Relaxed structures: W2CuAl5

A uniaxial stress strained W2CuAl5 along [100]. Positive strain is tensile. The atoms and the rest of the lattice relaxed, so that the only stress is the imposed one.

W2CuAl5 (P4/mmm), -0.8% uniaxial strain along [100], relaxed in r2SCAN (VASP):
{"group": "Pmmm", "cell": {"a": 3.73, "b": 3.776, "c": 8.187}, "sites": [["Al", "1f", 0.5, 0.5, 0], ["Al", "2r", 0, 0.5, 0.2608], ["Al", "2s", 0.5, 0, 0.2609], ["Cu", "1c", 0, 0, 0.5], ["W", "1a", 0, 0, 0], ["W", "1h", 0.5, 0.5, 0.5]]}

W2CuAl5 (P4/mmm), -0.8% uniaxial strain along [100], relaxed in PBEsol (GPAW):
{"group": "Pmmm", "cell": {"a": 3.727, "b": 3.774, "c": 8.205}, "sites": [["Al", "1f", 0.5, 0.5, 0], ["Al", "2r", 0, 0.5, 0.2609], ["Al", "2s", 0.5, 0, 0.2611], ["Cu", "1c", 0, 0, 0.5], ["W", "1a", 0, 0, 0], ["W", "1h", 0.5, 0.5, 0.5]]}

W2CuAl5 (P4/mmm), -0.8% uniaxial strain along [100], relaxed in PBE (SIESTA):
{"group": "Pmmm", "cell": {"a": 3.76, "b": 3.806, "c": 8.267}, "sites": [["Al", "1f", 0.5, 0.5, 0], ["Al", "2r", 0, 0.5, 0.2606], ["Al", "2s", 0.5, 0, 0.2607], ["Cu", "1c", 0, 0, 0.5], ["W", "1a", 0, 0, 0], ["W", "1h", 0.5, 0.5, 0.5]]}

W2CuAl5 (P4/mmm), +0.8% uniaxial strain along [100], relaxed in r2SCAN (VASP):
{"group": "Pmmm", "cell": {"a": 3.744, "b": 3.79, "c": 8.173}, "sites": [["Al", "1f", 0.5, 0.5, 0], ["Al", "2r", 0, 0.5, 0.2609], ["Al", "2s", 0.5, 0, 0.261], ["Cu", "1c", 0, 0, 0.5], ["W", "1a", 0, 0, 0], ["W", "1h", 0.5, 0.5, 0.5]]}

W2CuAl5 (P4/mmm), +0.8% uniaxial strain along [100], relaxed in PBEsol (GPAW):
{"group": "Pmmm", "cell": {"a": 3.741, "b": 3.788, "c": 8.192}, "sites": [["Al", "1f", 0.5, 0.5, 0], ["Al", "2r", 0, 0.5, 0.261], ["Al", "2s", 0.5, 0, 0.2612], ["Cu", "1c", 0, 0, 0.5], ["W", "1a", 0, 0, 0], ["W", "1h", 0.5, 0.5, 0.5]]}

W2CuAl5 (P4/mmm), +0.8% uniaxial strain along [100], relaxed in PBE (SIESTA):
{"group": "Pmmm", "cell": {"a": 3.773, "b": 3.821, "c": 8.253}, "sites": [["Al", "1f", 0.5, 0.5, 0], ["Al", "2r", 0, 0.5, 0.2606], ["Al", "2s", 0.5, 0, 0.2607], ["Cu", "1c", 0, 0, 0.5], ["W", "1a", 0, 0, 0], ["W", "1h", 0.5, 0.5, 0.5]]}

W2CuAl5 (P4/mmm), +1.6% uniaxial strain along [100], relaxed in r2SCAN (VASP):
{"group": "Pmmm", "cell": {"a": 3.729, "b": 3.82, "c": 8.167}, "sites": [["Al", "1f", 0.5, 0.5, 0], ["Al", "2r", 0, 0.5, 0.2608], ["Al", "2s", 0.5, 0, 0.2611], ["Cu", "1c", 0, 0, 0.5], ["W", "1a", 0, 0, 0], ["W", "1h", 0.5, 0.5, 0.5]]}

W2CuAl5 (P4/mmm), +1.6% uniaxial strain along [100], relaxed in PBEsol (GPAW):
{"group": "Pmmm", "cell": {"a": 3.725, "b": 3.818, "c": 8.187}, "sites": [["Al", "1f", 0.5, 0.5, 0], ["Al", "2r", 0, 0.5, 0.2609], ["Al", "2s", 0.5, 0, 0.2613], ["Cu", "1c", 0, 0, 0.5], ["W", "1a", 0, 0, 0], ["W", "1h", 0.5, 0.5, 0.5]]}

W2CuAl5 (P4/mmm), +1.6% uniaxial strain along [100], relaxed in PBE (SIESTA):
{"group": "Pmmm", "cell": {"a": 3.757, "b": 3.851, "c": 8.247}, "sites": [["Al", "1f", 0.5, 0.5, 0], ["Al", "2r", 0, 0.5, 0.2605], ["Al", "2s", 0.5, 0, 0.2608], ["Cu", "1c", 0, 0, 0.5], ["W", "1a", 0, 0, 0], ["W", "1h", 0.5, 0.5, 0.5]]}

W2CuAl5 (P4/mmm), +1.6% uniaxial strain along [100], other dimensions held, relaxed in r2SCAN (VASP):
{"group": "Pmmm", "cell": {"a": 3.76, "b": 3.82, "c": 8.18}, "sites": [["Al", "1f", 0.5, 0.5, 0], ["Al", "2r", 0, 0.5, 0.261], ["Al", "2s", 0.5, 0, 0.2611], ["Cu", "1c", 0, 0, 0.5], ["W", "1a", 0, 0, 0], ["W", "1h", 0.5, 0.5, 0.5]]}

W2CuAl5 (P4/mmm), +1.6% uniaxial strain along [100], other dimensions held, relaxed in PBEsol (GPAW):
{"group": "Pmmm", "cell": {"a": 3.758, "b": 3.818, "c": 8.198}, "sites": [["Al", "1f", 0.5, 0.5, 0], ["Al", "2r", 0, 0.5, 0.2611], ["Al", "2s", 0.5, 0, 0.2613], ["Cu", "1c", 0, 0, 0.5], ["W", "1a", 0, 0, 0], ["W", "1h", 0.5, 0.5, 0.5]]}

W2CuAl5 (P4/mmm), +1.6% uniaxial strain along [100], other dimensions held, relaxed in PBE (SIESTA):
{"group": "Pmmm", "cell": {"a": 3.791, "b": 3.851, "c": 8.256}, "sites": [["Al", "1f", 0.5, 0.5, 0], ["Al", "2r", 0, 0.5, 0.2608], ["Al", "2s", 0.5, 0, 0.2609], ["Cu", "1c", 0, 0, 0.5], ["W", "1a", 0, 0, 0], ["W", "1h", 0.5, 0.5, 0.5]]}
